Relaxed structures: ZrN

Biaxial strain was applied to ZrN in the (0001) plane. Positive strain is tensile. The atoms and the rest of the lattice relaxed, so that the only stress is the imposed one.

ZrN (P63/mmc), relaxed in AM05 (ABINIT):
{"group": "P6_3/mmc", "cell": {"a": 3.161, "c": 5.43}, "sites": [["N", "2a", 0, 0, 0], ["Zr", "2c", "1/3", "2/3", 0.25]]}

ZrN (P63/mmc), relaxed in optB88-vdW (SIESTA):
{"group": "P6_3/mmc", "cell": {"a": 3.197, "c": 5.527}, "sites": [["N", "2a", 0, 0, 0], ["Zr", "2c", "1/3", "2/3", 0.25]]}

ZrN (P63/mmc), -1.6% biaxial strain in the (0001) plane, relaxed in PBEsol (VASP):
{"group": "P6_3/mmc", "cell": {"a": 3.115, "c": 5.487}, "sites": [["N", "2a", 0, 0, 0], ["Zr", "2c", "1/3", "2/3", 0.25]]}

ZrN (P63/mmc), -1.6% biaxial strain in the (0001) plane, relaxed in r2SCAN (VASP):
{"group": "P6_3/mmc", "cell": {"a": 3.136, "c": 5.53}, "sites": [["N", "2a", 0, 0, 0], ["Zr", "2c", "1/3", "2/3", 0.25]]}

ZrN (P63/mmc), -0.8% biaxial strain in the (0001) plane, relaxed in PBEsol (VASP):
{"group": "P6_3/mmc", "cell": {"a": 3.14, "c": 5.462}, "sites": [["N", "2a", 0, 0, 0], ["Zr", "2c", "1/3", "2/3", 0.25]]}

ZrN (P63/mmc), -0.8% biaxial strain in the (0001) plane, relaxed in r2SCAN (VASP):
{"group": "P6_3/mmc", "cell": {"a": 3.161, "c": 5.508}, "sites": [["N", "2a", 0, 0, 0], ["Zr", "2c", "1/3", "2/3", 0.25]]}

ZrN (P63/mmc), +0.8% biaxial strain in the (0001) plane, relaxed in PBEsol (VASP):
{"group": "P6_3/mmc", "cell": {"a": 3.19, "c": 5.421}, "sites": [["N", "2a", 0, 0, 0], ["Zr", "2c", "1/3", "2/3", 0.25]]}

ZrN (P63/mmc), +0.8% biaxial strain in the (0001) plane, relaxed in r2SCAN (VASP):
{"group": "P6_3/mmc", "cell": {"a": 3.212, "c": 5.471}, "sites": [["N", "2a", 0, 0, 0], ["Zr", "2c", "1/3", "2/3", 0.25]]}

ZrN (P63/mmc), +1.6% biaxial strain in the (0001) plane, relaxed in PBEsol (VASP):
{"group": "P6_3/mmc", "cell": {"a": 3.216, "c": 5.403}, "sites": [["N", "2a", 0, 0, 0], ["Zr", "2c", "1/3", "2/3", 0.25]]}

ZrN (P63/mmc), +1.6% biaxial strain in the (0001) plane, relaxed in AM05 (ABINIT):
{"group": "P6_3/mmc", "cell": {"a": 3.211, "c": 5.394}, "sites": [["N", "2a", 0, 0, 0], ["Zr", "2c", "1/3", "2/3", 0.25]]}

ZrN (P63/mmc), +1.6% biaxial strain in the (0001) plane, relaxed in r2SCAN (VASP):
{"group": "P6_3/mmc", "cell": {"a": 3.238, "c": 5.454}, "sites": [["N", "2a", 0, 0, 0], ["Zr", "2c", "1/3", "2/3", 0.25]]}

ZrN (P63/mmc), +1.6% biaxial strain in the (0001) plane, relaxed in optB88-vdW (SIESTA):
{"group": "P6_3/mmc", "cell": {"a": 3.248, "c": 5.49}, "sites": [["N", "2a", 0, 0, 0], ["Zr", "2c", "1/3", "2/3", 0.25]]}

ZrN (P63/mmc), +1.6% biaxial strain in the (0001) plane, other dimensions held, relaxed in PBEsol (VASP):
{"group": "P6_3/mmc", "cell": {"a": 3.216, "c": 5.441}, "sites": [["N", "2a", 0, 0, 0], ["Zr", "2c", "1/3", "2/3", 0.25]]}

ZrN (P63/mmc), +1.6% biaxial strain in the (0001) plane, other dimensions held, relaxed in r2SCAN (VASP):
{"group": "P6_3/mmc", "cell": {"a": 3.238, "c": 5.489}, "sites": [["N", "2a", 0, 0, 0], ["Zr", "2c", "1/3", "2/3", 0.25]]}
